Relaxed structures: Lu2Au2In

In Lu2Au2In, one Au atom in 12 was replaced by Cu, Zn or Cd. All runs used one cell of 30 atoms, in which the atoms and the lattice relaxed.

Lu2Au2In (P4/mbm), relaxed in r2SCAN:
{"group": "P4/mbm", "cell": {"a": 7.795, "c": 3.637}, "sites": [["Au", "4h", 0.1306, 0.3694, 0.5], ["In", "2b", 0, 0, 0.5], ["Lu", "4g", 0.167, 0.667, 0]]}

Lu2Au2In (P4/mbm), relaxed in PBEsol:
{"group": "P4/mbm", "cell": {"a": 7.748, "c": 3.597}, "sites": [["Au", "4h", 0.1302, 0.3698, 0.5], ["In", "2b", 0, 0, 0.5], ["Lu", "4g", 0.1672, 0.6672, 0]]}

Lu2Au2In (P4/mbm), relaxed in r2SCAN+rVV10:
{"group": "P4/mbm", "cell": {"a": 7.73, "c": 3.642}, "sites": [["Au", "4h", 0.1309, 0.3691, 0.5], ["In", "2b", 0, 0, 0.5], ["Lu", "4g", 0.1671, 0.6671, 0]]}

Lu2Au2In (P4/mbm), relaxed in HSE06:
{"group": "P4/mbm", "cell": {"a": 7.778, "c": 3.731}, "sites": [["Au", "4h", 0.1305, 0.3695, 0.5], ["In", "2b", 0, 0, 0.5], ["Lu", "4g", 0.167, 0.667, 0]]}

Cu substituting for Au in Lu2Au2In (P4/mbm), 1 in 12, relaxed in r2SCAN:
{"group": "Amm2", "cell": {"a": 11.015, "b": 10.953, "c": 10.908}, "sites": [["Au", "2a", 0, 0, 0.1222], ["Au", "4c", 0.3346, 0, 0.8692], ["Au", "4c", 0.3347, 0, 0.1312], ["Au", "4d", 0, 0.131, 0.5], ["Au", "8f", 0.3299, 0.1307, 0.5006], ["Cu", "2a", 0, 0, 0.8719], ["In", "4d", 0, 0.2436, 0.7531], ["In", "8f", 0.3319, 0.2497, 0.2498], ["Lu", "2b", 0.5, 0, 0.3349], ["Lu", "2b", 0.5, 0, 0.6661], ["Lu", "4c", 0.1638, 0, 0.6715], ["Lu", "4c", 0.1644, 0, 0.331], ["Lu", "4e", 0.5, 0.1692, 0.9996], ["Lu", "8f", 0.1655, 0.1652, 0.9979]]}

Cu substituting for Au in Lu2Au2In (P4/mbm), 1 in 12, relaxed in PBEsol:
{"group": "Amm2", "cell": {"a": 10.873, "b": 10.897, "c": 10.853}, "sites": [["Au", "2a", 0, 0, 0.1224], ["Au", "4c", 0.3352, 0, 0.1309], ["Au", "4c", 0.337, 0, 0.8696], ["Au", "4d", 0, 0.1308, 0.5004], ["Au", "8f", 0.3285, 0.1303, 0.5006], ["Cu", "2a", 0, 0, 0.8722], ["In", "4d", 0, 0.2447, 0.7525], ["In", "8f", 0.3321, 0.2498, 0.2499], ["Lu", "2b", 0.5, 0, 0.3355], ["Lu", "2b", 0.5, 0, 0.6646], ["Lu", "4c", 0.1639, 0, 0.6726], ["Lu", "4c", 0.1643, 0, 0.3306], ["Lu", "4e", 0.5, 0.1706, 0.0007], ["Lu", "8f", 0.1655, 0.1648, 0.9972]]}

Cu substituting for Au in Lu2Au2In (P4/mbm), 1 in 12, relaxed in r2SCAN+rVV10:
{"group": "Amm2", "cell": {"a": 11.009, "b": 10.87, "c": 10.83}, "sites": [["Au", "2a", 0, 0, 0.1227], ["Au", "4c", 0.3347, 0, 0.1315], ["Au", "4c", 0.3354, 0, 0.869], ["Au", "4d", 0, 0.1313, 0.5002], ["Au", "8f", 0.3297, 0.131, 0.5007], ["Cu", "2a", 0, 0, 0.8718], ["In", "4d", 0, 0.2441, 0.7528], ["In", "8f", 0.3321, 0.2497, 0.2498], ["Lu", "2b", 0.5, 0, 0.3349], ["Lu", "2b", 0.5, 0, 0.6658], ["Lu", "4c", 0.1639, 0, 0.672], ["Lu", "4c", 0.1645, 0, 0.331], ["Lu", "4e", 0.5, 0.1695, 0.9999], ["Lu", "8f", 0.1655, 0.1652, 0.9976]]}

Cu substituting for Au in Lu2Au2In (P4/mbm), 1 in 12, relaxed in HSE06:
{"group": "Amm2", "cell": {"a": 11.237, "b": 10.96, "c": 10.921}, "sites": [["Au", "2a", 0, 0, 0.1222], ["Au", "4c", 0.3341, 0, 0.131], ["Au", "4c", 0.3341, 0, 0.8695], ["Au", "4d", 0, 0.1307, 0.5], ["Au", "8f", 0.3307, 0.1305, 0.5005], ["Cu", "2a", 0, 0, 0.8721], ["In", "4d", 0, 0.2447, 0.7525], ["In", "8f", 0.3319, 0.2498, 0.25], ["Lu", "2b", 0.5, 0, 0.3343], ["Lu", "2b", 0.5, 0, 0.6667], ["Lu", "4c", 0.1646, 0, 0.6703], ["Lu", "4c", 0.1647, 0, 0.3312], ["Lu", "4e", 0.5, 0.1686, 0.9995], ["Lu", "8f", 0.1658, 0.1657, 0.9988]]}

Zn substituting for Au in Lu2Au2In (P4/mbm), 1 in 12, relaxed in r2SCAN:
{"group": "Amm2", "cell": {"a": 11.064, "b": 10.955, "c": 10.921}, "sites": [["Au", "2a", 0, 0, 0.1213], ["Au", "4c", 0.3276, 0, 0.8695], ["Au", "4c", 0.3353, 0, 0.1308], ["Au", "4d", 0, 0.1311, 0.4989], ["Au", "8f", 0.3341, 0.1303, 0.5001], ["In", "4d", 0, 0.245, 0.7522], ["In", "8f", 0.3321, 0.2498, 0.7502], ["Lu", "2b", 0.5, 0, 0.333], ["Lu", "2b", 0.5, 0, 0.6705], ["Lu", "4c", 0.1652, 0, 0.3304], ["Lu", "4c", 0.1663, 0, 0.666], ["Lu", "4e", 0.5, 0.167, 0.9964], ["Lu", "8f", 0.1686, 0.1687, 0.0033], ["Zn", "2a", 0, 0, 0.8723]]}

Zn substituting for Au in Lu2Au2In (P4/mbm), 1 in 12, relaxed in PBEsol:
{"group": "Amm2", "cell": {"a": 10.921, "b": 10.902, "c": 10.862}, "sites": [["Au", "2a", 0, 0, 0.1218], ["Au", "4c", 0.3276, 0, 0.8698], ["Au", "4c", 0.3355, 0, 0.1304], ["Au", "4d", 0, 0.1307, 0.4989], ["Au", "8f", 0.334, 0.13, 0.5002], ["In", "4d", 0, 0.2458, 0.752], ["In", "8f", 0.332, 0.2498, 0.7502], ["Lu", "2b", 0.5, 0, 0.3329], ["Lu", "2b", 0.5, 0, 0.6705], ["Lu", "4c", 0.1655, 0, 0.3303], ["Lu", "4c", 0.1661, 0, 0.6661], ["Lu", "4e", 0.5, 0.1672, 0.9963], ["Lu", "8f", 0.1684, 0.1688, 0.0033], ["Zn", "2a", 0, 0, 0.8722]]}

Zn substituting for Au in Lu2Au2In (P4/mbm), 1 in 12, relaxed in r2SCAN+rVV10:
{"group": "Amm2", "cell": {"a": 11.036, "b": 10.878, "c": 10.856}, "sites": [["Au", "2a", 0, 0, 0.1219], ["Au", "4c", 0.3278, 0, 0.8691], ["Au", "4c", 0.3358, 0, 0.131], ["Au", "4d", 0, 0.1313, 0.4989], ["Au", "8f", 0.3339, 0.1305, 0.5002], ["In", "4d", 0, 0.2452, 0.7522], ["In", "8f", 0.3316, 0.2498, 0.7502], ["Lu", "2b", 0.5, 0, 0.3334], ["Lu", "2b", 0.5, 0, 0.6703], ["Lu", "4c", 0.1653, 0, 0.3305], ["Lu", "4c", 0.166, 0, 0.6661], ["Lu", "4e", 0.5, 0.167, 0.9961], ["Lu", "8f", 0.1684, 0.1685, 0.0032], ["Zn", "2a", 0, 0, 0.872]]}

Zn substituting for Au in Lu2Au2In (P4/mbm), 1 in 12, relaxed in HSE06:
{"group": "Amm2", "cell": {"a": 11.206, "b": 10.991, "c": 10.97}, "sites": [["Au", "2a", 0, 0, 0.1213], ["Au", "4c", 0.3275, 0, 0.8699], ["Au", "4c", 0.3349, 0, 0.1304], ["Au", "4d", 0, 0.1307, 0.4991], ["Au", "8f", 0.3344, 0.1299, 0.5], ["In", "4d", 0, 0.246, 0.7517], ["In", "8f", 0.3323, 0.2497, 0.7503], ["Lu", "2b", 0.5, 0, 0.3329], ["Lu", "2b", 0.5, 0, 0.6702], ["Lu", "4c", 0.1653, 0, 0.3309], ["Lu", "4c", 0.167, 0, 0.6651], ["Lu", "4e", 0.5, 0.1666, 0.9968], ["Lu", "8f", 0.1689, 0.1688, 0.0036], ["Zn", "2a", 0, 0, 0.8724]]}

Cd substituting for Au in Lu2Au2In (P4/mbm), 1 in 12, relaxed in r2SCAN:
{"group": "Amm2", "cell": {"a": 10.996, "b": 11.0, "c": 11.051}, "sites": [["Au", "2a", 0, 0, 0.1272], ["Au", "4c", 0.3192, 0, 0.8696], ["Au", "4c", 0.336, 0, 0.1299], ["Au", "4d", 0, 0.1309, 0.4969], ["Au", "8f", 0.3402, 0.1302, 0.4996], ["Cd", "2a", 0, 0, 0.8697], ["In", "4d", 0, 0.2485, 0.751], ["In", "8f", 0.3344, 0.2493, 0.7507], ["Lu", "2b", 0.5, 0, 0.3305], ["Lu", "2b", 0.5, 0, 0.6745], ["Lu", "4c", 0.1682, 0, 0.3312], ["Lu", "4c", 0.1704, 0, 0.6577], ["Lu", "4e", 0.5, 0.163, 0.9917], ["Lu", "8f", 0.1713, 0.1723, 0.0102]]}

Cd substituting for Au in Lu2Au2In (P4/mbm), 1 in 12, relaxed in PBEsol:
{"group": "Amm2", "cell": {"a": 10.857, "b": 10.941, "c": 10.989}, "sites": [["Au", "2a", 0, 0, 0.1274], ["Au", "4c", 0.3187, 0, 0.87], ["Au", "4c", 0.3351, 0, 0.1294], ["Au", "4d", 0, 0.1303, 0.4969], ["Au", "8f", 0.3411, 0.1299, 0.4996], ["Cd", "2a", 0, 0, 0.8697], ["In", "4d", 0, 0.2487, 0.7511], ["In", "8f", 0.334, 0.2493, 0.7508], ["Lu", "2b", 0.5, 0, 0.3294], ["Lu", "2b", 0.5, 0, 0.6754], ["Lu", "4c", 0.1684, 0, 0.3315], ["Lu", "4c", 0.1704, 0, 0.6577], ["Lu", "4e", 0.5, 0.1626, 0.9919], ["Lu", "8f", 0.1709, 0.1729, 0.0099]]}

Cd substituting for Au in Lu2Au2In (P4/mbm), 1 in 12, relaxed in r2SCAN+rVV10:
{"group": "Amm2", "cell": {"a": 10.956, "b": 10.928, "c": 10.987}, "sites": [["Au", "2a", 0, 0, 0.1275], ["Au", "4c", 0.3194, 0, 0.8694], ["Au", "4c", 0.3362, 0, 0.1301], ["Au", "4d", 0, 0.131, 0.4969], ["Au", "8f", 0.34, 0.1304, 0.4997], ["Cd", "2a", 0, 0, 0.8696], ["In", "4d", 0, 0.2486, 0.751], ["In", "8f", 0.334, 0.2493, 0.7508], ["Lu", "2b", 0.5, 0, 0.3306], ["Lu", "2b", 0.5, 0, 0.6746], ["Lu", "4c", 0.1682, 0, 0.3313], ["Lu", "4c", 0.1701, 0, 0.6579], ["Lu", "4e", 0.5, 0.163, 0.9917], ["Lu", "8f", 0.171, 0.1721, 0.0099]]}

Cd substituting for Au in Lu2Au2In (P4/mbm), 1 in 12, relaxed in HSE06:
{"group": "Amm2", "cell": {"a": 11.162, "b": 11.029, "c": 11.076}, "sites": [["Au", "2a", 0, 0, 0.127], ["Au", "4c", 0.3208, 0, 0.87], ["Au", "4c", 0.3354, 0, 0.1298], ["Au", "4d", 0, 0.1306, 0.4977], ["Au", "8f", 0.3398, 0.1298, 0.4994], ["Cd", "2a", 0, 0, 0.8698], ["In", "4d", 0, 0.2494, 0.7505], ["In", "8f", 0.3349, 0.2494, 0.7508], ["Lu", "2b", 0.5, 0, 0.3306], ["Lu", "2b", 0.5, 0, 0.6735], ["Lu", "4c", 0.1681, 0, 0.3316], ["Lu", "4c", 0.1711, 0, 0.6579], ["Lu", "4e", 0.5, 0.1633, 0.9934], ["Lu", "8f", 0.1716, 0.1719, 0.0092]]}
